Relaxed structures: Sr2SnS4

One point defect at a time was put into Sr2SnS4: S vacancy (3-fold site); Sr vacancy (7-fold site). The perfect cell has 28 atoms. Its lattice was held, and the atoms relaxed.

Sr2SnS4 (Ama2), relaxed in r2SCAN (VASP):
{"group": "Ama2", "cell": {"a": 10.045, "b": 10.434, "c": 7.304}, "sites": [["S", "4b", 0.25, 0.0711, 0.0233], ["S", "4b", 0.25, 0.4373, 0.9466], ["S", "8c", 0.0564, 0.2723, 0.3721], ["Sn", "4b", 0.25, 0.2761, 0.1798], ["Sr", "4a", 0, 0, 0.2086], ["Sr", "4b", 0.25, 0.1892, 0.668]]}

A neutral S vacancy (3-fold site) in Sr2SnS4 (Ama2), 28-atom cell, relaxed in r2SCAN (VASP) (doubtful: the result may have an error that comes from the set-up or the analysis):
27
Lattice="0 0 -7.3037 -10.0449 0 0 0 10.4343 0" pbc="T T T"
S -2.398 4.482 -6.96
S -7.627 5.879 -6.884
S -5.62 2.387 -6.52
S -4.449 8.058 -6.425
S -9.47 2.368 -6.241
S -0.555 8.016 -6.245
Sr -4.965 5.231 -5.548
Sr -2.2 1.984 -5.026
Sr -10.029 5.208 -4.956
Sn -7.449 2.345 -4.95
Sn -2.553 8.098 -4.932
Sr -7.533 8.46 -4.829
S -7.25 4.466 -3.798
S -2.651 5.941 -3.798
S -2.588 9.835 -3.289
S -7.362 0.693 -3.217
S -0.497 2.877 -2.691
S -9.533 7.589 -2.696
S -5.651 7.611 -2.64
Sr -0.041 0.063 -1.613
Sn -2.783 2.89 -1.556
Sn -7.598 7.581 -1.264
Sr -5.013 10.307 -1.294
Sr -7.866 3.298 -1.225
Sr -2.353 7.118 -1.177
S -2.467 0.736 -0.223
S -7.646 9.711 -0.116

A neutral S vacancy (3-fold site) in Sr2SnS4 (Ama2), 28-atom cell, relaxed in PBEsol (Quantum ESPRESSO) (doubtful: the result may have an error that comes from the set-up or the analysis):
27
Lattice="0 0 -7.1994 -9.9365 0 0 0 10.235 0" pbc="T T T"
S -2.369 4.416 -6.833
S -7.545 5.745 -6.749
S -5.532 2.343 -6.452
S -4.429 7.907 -6.352
S -9.405 2.313 -6.193
S -0.516 7.871 -6.177
Sr -4.91 5.134 -5.455
Sr -2.193 1.961 -4.947
Sn -7.383 2.289 -4.894
Sr -9.925 5.105 -4.892
Sn -2.523 7.951 -4.864
Sr -7.45 8.275 -4.764
S -7.187 4.42 -3.745
S -2.62 5.786 -3.725
S -2.56 9.665 -3.188
S -7.292 0.659 -3.135
S -0.467 2.819 -2.675
S -9.456 7.454 -2.685
S -5.556 7.448 -2.626
Sr -0.033 0.065 -1.574
Sn -2.752 2.843 -1.541
Sn -7.515 7.428 -1.255
Sr -4.962 10.116 -1.283
Sr -7.762 3.218 -1.216
Sr -2.336 7.015 -1.162
S -2.444 0.686 -0.204
S -7.555 9.565 -0.102

A neutral Sr vacancy (7-fold site) in Sr2SnS4 (Ama2), 28-atom cell, relaxed in r2SCAN (VASP):
27
Lattice="0 0 -7.3037 -10.0449 0 0 0 10.4343 0" pbc="T T T"
S -2.625 4.774 -7.017
S -3.834 1.348 -6.857
S -7.423 5.834 -6.907
S -9.329 2.239 -6.658
S -5.473 2.601 -6.539
S -0.522 8.159 -6.287
S -4.351 8.116 -6.105
Sr -0.123 5.005 -5.434
Sn -7.553 2.144 -5.105
Sr -4.808 5.196 -4.945
Sr -7.541 8.274 -4.935
Sn -2.384 8.126 -4.743
S -7.612 4.319 -4.085
S -2.269 5.946 -3.688
S -7.58 0.503 -3.408
S -2.361 9.715 -2.93
S -4.697 2.983 -2.727
S -5.493 7.494 -2.747
S -9.346 7.546 -2.633
S -0.716 2.618 -2.386
Sr -5.033 0.02 -2.003
Sr -7.52 3.366 -1.411
Sr -9.91 10.34 -1.395
Sn -2.775 3.032 -1.316
Sn -7.39 7.533 -1.288
Sr -2.582 7.285 -1.131
S -7.279 9.691 -0.178

A neutral Sr vacancy (7-fold site) in Sr2SnS4 (Ama2), 28-atom cell, relaxed in PBEsol (Quantum ESPRESSO):
27
Lattice="0 0 -7.1994 -9.9365 0 0 0 10.235 0" pbc="T T T"
S -2.596 4.692 -6.882
S -3.761 1.291 -6.765
S -7.335 5.692 -6.763
S -9.268 2.204 -6.6
S -5.4 2.557 -6.471
S -0.489 7.98 -6.21
S -4.331 7.983 -6.041
Sr -0.121 4.904 -5.336
Sn -7.478 2.075 -5.05
Sr -4.766 5.105 -4.886
Sr -7.474 8.107 -4.849
Sn -2.362 7.976 -4.673
S -7.519 4.262 -4.031
S -2.255 5.794 -3.611
S -7.515 0.478 -3.3
S -2.329 9.577 -2.872
S -4.672 2.927 -2.719
S -5.413 7.364 -2.737
S -9.283 7.382 -2.601
S -0.65 2.595 -2.389
Sr -4.982 0.023 -1.963
Sr -7.445 3.28 -1.403
Sr -9.805 10.142 -1.364
Sn -2.73 2.978 -1.325
Sn -7.308 7.381 -1.264
Sr -2.544 7.159 -1.109
S -7.203 9.545 -0.149
